Relaxed structures: Ag2CuSn

Hydrostatic pressure was applied to Ag2CuSn. The atoms and the lattice relaxed at each pressure.

Ag2CuSn (P-6m2), unstable to distortion according to a learned potential, relaxed in r2SCAN (VASP):
{"group": "P-6m2", "cell": {"a": 3.049, "c": 17.968}, "sites": [["Ag", "2g", 0, 0, 0.2299], ["Ag", "2i", "2/3", "1/3", 0.3571], ["Cu", "2i", "2/3", "1/3", 0.1177], ["Sn", "1a", 0, 0, 0], ["Sn", "1b", 0, 0, 0.5]]}

Ag2CuSn (P-6m2), unstable to distortion according to a learned potential, relaxed in PBEsol (VASP):
{"group": "P-6m2", "cell": {"a": 3.015, "c": 17.775}, "sites": [["Ag", "2g", 0, 0, 0.2315], ["Ag", "2i", "2/3", "1/3", 0.3586], ["Cu", "2i", "2/3", "1/3", 0.1188], ["Sn", "1a", 0, 0, 0], ["Sn", "1b", 0, 0, 0.5]]}

Ag2CuSn (P-6m2), unstable to distortion according to a learned potential, relaxed in LDA (SIESTA):
{"group": "P-6m2", "cell": {"a": 2.974, "c": 17.726}, "sites": [["Ag", "2g", 0, 0, 0.2317], ["Ag", "2i", "2/3", "1/3", 0.3583], ["Cu", "2i", "2/3", "1/3", 0.1199], ["Sn", "1a", 0, 0, 0], ["Sn", "1b", 0, 0, 0.5]]}

Ag2CuSn (P-6m2), at 4 GPa, relaxed in r2SCAN (VASP):
{"group": "P-6m2", "cell": {"a": 3.003, "c": 17.77}, "sites": [["Ag", "2g", 0, 0, 0.2308], ["Ag", "2i", "2/3", "1/3", 0.3584], ["Cu", "2i", "2/3", "1/3", 0.118], ["Sn", "1a", 0, 0, 0], ["Sn", "1b", 0, 0, 0.5]]}

Ag2CuSn (P-6m2), at 4 GPa, relaxed in PBEsol (VASP):
{"group": "P-6m2", "cell": {"a": 2.974, "c": 17.593}, "sites": [["Ag", "2g", 0, 0, 0.2323], ["Ag", "2i", "2/3", "1/3", 0.3597], ["Cu", "2i", "2/3", "1/3", 0.119], ["Sn", "1a", 0, 0, 0], ["Sn", "1b", 0, 0, 0.5]]}

Ag2CuSn (P-6m2), at 4 GPa, relaxed in LDA (SIESTA):
{"group": "P-6m2", "cell": {"a": 2.939, "c": 17.56}, "sites": [["Ag", "2g", 0, 0, 0.2323], ["Ag", "2i", "2/3", "1/3", 0.3592], ["Cu", "2i", "2/3", "1/3", 0.12], ["Sn", "1a", 0, 0, 0], ["Sn", "1b", 0, 0, 0.5]]}

Ag2CuSn (P-6m2), at 8 GPa, relaxed in r2SCAN (VASP):
{"group": "P-6m2", "cell": {"a": 2.967, "c": 17.599}, "sites": [["Ag", "2g", 0, 0, 0.2316], ["Ag", "2i", "2/3", "1/3", 0.3595], ["Cu", "2i", "2/3", "1/3", 0.1183], ["Sn", "1a", 0, 0, 0], ["Sn", "1b", 0, 0, 0.5]]}

Ag2CuSn (P-6m2), at 8 GPa, relaxed in PBEsol (VASP):
{"group": "P-6m2", "cell": {"a": 2.941, "c": 17.433}, "sites": [["Ag", "2g", 0, 0, 0.2328], ["Ag", "2i", "2/3", "1/3", 0.3604], ["Cu", "2i", "2/3", "1/3", 0.1191], ["Sn", "1a", 0, 0, 0], ["Sn", "1b", 0, 0, 0.5]]}

Ag2CuSn (P-6m2), at 8 GPa, relaxed in LDA (SIESTA):
{"group": "P-6m2", "cell": {"a": 2.91, "c": 17.408}, "sites": [["Ag", "2g", 0, 0, 0.2326], ["Ag", "2i", "2/3", "1/3", 0.3598], ["Cu", "2i", "2/3", "1/3", 0.1201], ["Sn", "1a", 0, 0, 0], ["Sn", "1b", 0, 0, 0.5]]}

Ag2CuSn (P-6m2), at 12 GPa, relaxed in r2SCAN (VASP):
{"group": "P-6m2", "cell": {"a": 2.936, "c": 17.453}, "sites": [["Ag", "2g", 0, 0, 0.2321], ["Ag", "2i", "2/3", "1/3", 0.3602], ["Cu", "2i", "2/3", "1/3", 0.1185], ["Sn", "1a", 0, 0, 0], ["Sn", "1b", 0, 0, 0.5]]}

Ag2CuSn (P-6m2), at 12 GPa, relaxed in PBEsol (VASP):
{"group": "P-6m2", "cell": {"a": 2.913, "c": 17.293}, "sites": [["Ag", "2g", 0, 0, 0.2331], ["Ag", "2i", "2/3", "1/3", 0.361], ["Cu", "2i", "2/3", "1/3", 0.1192], ["Sn", "1a", 0, 0, 0], ["Sn", "1b", 0, 0, 0.5]]}

Ag2CuSn (P-6m2), at 12 GPa, relaxed in LDA (SIESTA):
{"group": "P-6m2", "cell": {"a": 2.886, "c": 17.277}, "sites": [["Ag", "2g", 0, 0, 0.233], ["Ag", "2i", "2/3", "1/3", 0.3603], ["Cu", "2i", "2/3", "1/3", 0.12], ["Sn", "1a", 0, 0, 0], ["Sn", "1b", 0, 0, 0.5]]}
